Computed properties of SnGeC14 (P-4m2)

SnGeC14 was derived from SnGeSi14 (P-4m2; itself made from GeSi7 by substitution) by replacing Si by C.

Our DFT code relaxed the cell in PBE, with our DFT code's soft PAW datasets, plane waves to 420 eV, Gaussian smearing of 0.1 eV. That geometry also served for the hybrid HSE06@PBE (GPAW). A copy was also relaxed with the machine-learned potential SevenNet-l3i5.

Computing times, on virtual CPUs of a shared Intel Xeon (Granite Rapids) server
Method | k-points | One run
PBE (our DFT code) | 4×4×6 | 38 s on 1 CPU
TPSS (VASP) | 4×4×6 | not given
HSE06@PBE (GPAW) | 3×3×3 | not given
SevenNet-l3i5 | n/a | 2 s on 1 CPU
One run is the wall time to compute the 16-atom cell from scratch, at fixed geometry with those k-points, plus any analysis of its bands, orbitals and charges, which differs between methods.

The HSE06@PBE k-mesh misses a band edge, which was reached by a step of 0.16 eV along the PBE bands. The formation energy's elemental references include diamond-cubic C.

{"space_group": "P-4m2 (No. 115)", "abc_angstrom": [5.577, 5.577, 3.948], "angles": [90, 90, 90], "sites": [["C", "4j", 0.2838, 0, 0.2873], ["C", "2g", 0.5, 0, 0.0127], ["C", "4i", 0.2537, 0.2537, 0.5], ["C", "4k", 0.2328, 0.5, 0.2657], ["Ge", "1b", 0.5, 0.5, 0], ["Sn", "1a", 0, 0, 0]]}

Property | PBE | HSE06@PBE | SevenNet-l3i5
Band gap (eV) | 1.68 | 2.73 | n/a
Formation energy (eV/atom) | 1.016 | n/a | 1.024
Volume per atom (Å³) | 7.67 | n/a | 7.60
Bulk modulus (GPa) | n/a | n/a | 248

In PBE the gap is indirect; the valence edge is mainly C p; the conduction edge is mainly C p and C s. The tight-binding model GFN1-xTB disagrees on the bulk modulus, giving 370 GPa.

At 0 K, SevenNet-l3i5 finds no imaginary vibration in a supercell of 32 atoms. In PBE it is unstable against its elements.